Relaxed structures: Ca2SnO4

In Ca2SnO4, one Ca atom in 8 was replaced by Zn, Rh or Gd. All runs used one cell of 28 atoms, in which the atoms and the lattice relaxed.

Ca2SnO4 (Pbam), relaxed in PBEsol:
{"group": "Pbam", "cell": {"a": 5.729, "b": 9.665, "c": 3.264}, "sites": [["Ca", "4g", 0.0711, 0.3182, 0], ["O", "4g", 0.2293, 0.0485, 0], ["O", "4h", 0.1362, 0.8055, 0.5], ["Sn", "2b", 0, 0, 0.5]]}

Zn substituting for Ca in Ca2SnO4 (Pbam), 1 in 8, relaxed in PBEsol:
28
Lattice="0 0 6.4585 5.7135 -0.0308 3.2292 -0.0521 9.6817 0" pbc="T T T"
O 1.978 2.947 1.525
Sn 0.006 -0.001 1.619
Sn 2.788 4.836 1.601
O 0.729 7.806 1.616
O 1.322 0.479 3.229
Ca 3.282 1.852 3.229
Ca 0.37 3.155 3.229
O 4.035 4.284 3.229
O 1.47 5.293 3.229
Ca 5.278 6.467 3.229
Ca 2.435 7.938 3.229
O 4.35 9.243 3.229
Sn 0.006 -0.001 4.84
O 4.991 1.891 4.787
O 3.612 6.709 4.828
O 0.729 7.806 4.842
O 1.978 2.947 4.934
Sn 2.788 4.836 4.858
O 1.328 0.491 6.458
Ca 3.295 1.782 6.458
Zn 0.542 2.634 6.458
O 4.115 4.334 6.458
O 1.568 5.43 6.458
Ca 5.267 6.567 6.458
Ca 2.402 7.885 6.458
O 4.331 9.253 6.458
O 4.991 1.891 8.13
O 3.612 6.709 8.089

Rh substituting for Ca in Ca2SnO4 (Pbam), 1 in 8, spin-polarized, relaxed in PBEsol:
28
Lattice="0 0 6.504 5.7052 -0.0073 3.252 -0.0124 9.6388 0" pbc="T T T"
Sn 0.01 0.01 1.627
O 2.039 2.938 1.612
O 0.769 7.759 1.619
O 1.325 0.462 3.252
Ca 3.303 1.793 3.252
Ca 0.382 3.112 3.252
O 4.151 4.291 3.252
O 1.552 5.293 3.252
Ca 5.301 6.5 3.252
Ca 2.45 7.896 3.252
O 4.388 9.192 3.252
Sn 0.01 0.01 4.877
O 4.927 1.888 4.883
O 2.039 2.938 4.891
Sn 2.838 4.809 4.884
O 3.623 6.684 4.88
O 0.769 7.759 4.885
O 1.322 0.455 6.504
Ca 3.225 1.774 6.504
Rh 0.42 3.035 6.504
O 4.138 4.35 6.504
O 1.512 5.229 6.504
Ca 5.3 6.562 6.504
Ca 2.444 7.903 6.504
O 4.384 9.188 6.504
O 4.927 1.888 8.125
Sn 2.838 4.809 8.124
O 3.623 6.684 8.128

Gd substituting for Ca in Ca2SnO4 (Pbam), 1 in 8, spin-polarized, relaxed in PBEsol:
28
Lattice="0 0 6.605 5.7476 0.0066 3.3025 0.0112 9.6742 0" pbc="T T T"
O 2.076 2.922 1.635
O 0.807 7.777 1.644
O 1.293 0.466 3.303
Ca 3.239 1.704 3.303
Ca 0.423 3.101 3.303
O 4.233 4.366 3.303
O 1.581 5.272 3.303
Ca 5.342 6.625 3.303
Ca 2.468 7.913 3.303
O 4.431 9.229 3.303
O 4.976 1.933 4.925
O 2.076 2.922 4.97
Sn 2.893 4.845 4.955
O 3.671 6.742 4.965
O 0.807 7.777 4.961
Sn 5.754 9.669 4.955
O 1.291 0.537 6.605
Ca 3.335 1.756 6.605
Gd 0.419 3.076 6.605
O 4.192 4.365 6.605
O 1.514 5.225 6.605
Ca 5.353 6.584 6.605
Ca 2.485 7.951 6.605
O 4.426 9.263 6.605
O 3.671 6.742 8.246
O 4.976 1.933 8.285
Sn 2.893 4.845 8.255
Sn 5.754 9.669 8.256
